Fe3Au5 (Cmmm)

Fe3Au5 was derived from Cr3Au5 (Cmmm) by replacing Cr by Fe.

r2SCAN: meta-GGA DFT (VASP), gave the structure
PBEsol: plane-wave DFT (VASP), relaxed for itself
PET-OMat-S: machine-learned potential, relaxed for itself

Computing times, on virtual CPUs of a shared Intel Xeon server
Method | k-points | One run
r2SCAN (VASP) | 7×7×8 | not given
r2SCAN (GPAW) | 7×7×8 | 5.4 min on 8 CPUs
PBEsol (VASP) | 7×7×8 | not given
PET-OMat-S | n/a | under 1 s on 1 CPU
PBEsol+DMFT (w2dynamics) | 10×6×6 | not given
One run is the wall time to compute the 8-atom cell from scratch, at fixed geometry with those k-points, plus any analysis of its bands, orbitals and charges, which differs between methods. DMFT's k-points and times are for primitive cells, which can have fewer atoms, and one run covers its bands and all the iterations of its loop.

The cell's proportions changed by 27% as it relaxed. The density of states is a broadened average over interpolated bands, and can be 20% or more from the value at the Fermi level itself. Bulk Fe3Au5 was computed with parallel spins. At its relaxed geometry under PBEsol, one antiparallel start ends about 200 meV per magnetic atom higher, and no other order was tried.

data_Fe3Au5
_symmetry_space_group_name_H-M 'Cmmm'
_symmetry_Int_Tables_number 65
_cell_length_a 8.092
_cell_length_b 8.152
_cell_length_c 3.841
_cell_angle_alpha 90
_cell_angle_beta 90
_cell_angle_gamma 90
loop_
_atom_site_label
_atom_site_fract_x
_atom_site_fract_y
_atom_site_fract_z
Fe1 0 0 0
Fe2 0 0.237 0.5
Au1 0 0.5 0
Au2 0.25 0.25 0
Au3 0.2371 0 0.5

At 0 K, PET-OMat-S finds no imaginary vibration in a supercell of 64 atoms. In r2SCAN it is unstable against its elements.

Property | r2SCAN | PBEsol | PET-OMat-S
Formation energy (eV/atom) | 0.116 | 0.170 | 0.144
Spin moment per atom (μB) | 1.19 | 1.11 | n/a
Volume per atom (Å³) | 15.84 | 15.18 | 16.02
Bulk modulus (GPa) | n/a | n/a | 129
Density of states at E_F (states/eV per atom) | 0.69 | 1.04 | n/a

It has no band gap in r2SCAN, and the states at the Fermi level are mainly Fe d and Au d. Dynamical mean-field theory (PBEsol+DMFT in w2dynamics; U = 6.6 eV and J = 0.82 eV on Fe d) describes the paramagnet at 600 K. Such results depend on U and J. The paramagnet is a bad metal, in which d electrons of Fe scatter too strongly to form quasiparticles, so it has no mass enhancement. It has unscreened d moments of up to 2.8 μB.